Relaxed structures: Ir3CuAl4

The Cu and Ir atoms of Ir3CuAl4 were arranged in different patterns on the sites that they share. All patterns used one cell of 16 atoms with 8 of these sites, and the atoms and the lattice relaxed.

Ir3CuAl4 (P4/mmm), relaxed in PBEsol:
{"group": "P4/mmm", "cell": {"a": 2.966, "c": 12.037}, "sites": [["Al", "2h", 0.5, 0.5, 0.1263], ["Al", "2h", 0.5, 0.5, 0.3785], ["Cu", "1b", 0, 0, 0.5], ["Ir", "1a", 0, 0, 0], ["Ir", "2g", 0, 0, 0.2532]]}

Ir3CuAl4 (I4/mmm), I4/mmm order with 50% unlike pairs, relaxed in PBEsol:
{"group": "I4/mmm", "cell": {"a": 4.173, "c": 24.459}, "sites": [["Al", "4c", 0, 0.5, 0], ["Al", "4d", 0, 0.5, 0.25], ["Al", "8g", 0, 0.5, 0.1258], ["Cu", "4e", 0, 0, 0.1888], ["Ir", "4e", 0, 0, 0.0628], ["Ir", "4e", 0, 0, 0.3136], ["Ir", "4e", 0, 0, 0.4378]]}

Ir3CuAl4 (I4/mmm), I4/mmm order with 42% unlike pairs, relaxed in r2SCAN:
{"group": "I4/mmm", "cell": {"a": 4.214, "c": 24.017}, "sites": [["Al", "4c", 0, 0.5, 0], ["Al", "4d", 0, 0.5, 0.25], ["Al", "8g", 0, 0.5, 0.1239], ["Cu", "4e", 0, 0, 0.0637], ["Ir", "4e", 0, 0, 0.1873], ["Ir", "4e", 0, 0, 0.3135], ["Ir", "4e", 0, 0, 0.4377]]}

Ir3CuAl4 (I4/mmm), I4/mmm order with 42% unlike pairs, relaxed in PBEsol:
{"group": "I4/mmm", "cell": {"a": 4.207, "c": 24.016}, "sites": [["Al", "4c", 0, 0.5, 0], ["Al", "4d", 0, 0.5, 0.25], ["Al", "8g", 0, 0.5, 0.124], ["Cu", "4e", 0, 0, 0.0638], ["Ir", "4e", 0, 0, 0.1874], ["Ir", "4e", 0, 0, 0.3135], ["Ir", "4e", 0, 0, 0.4377]]}
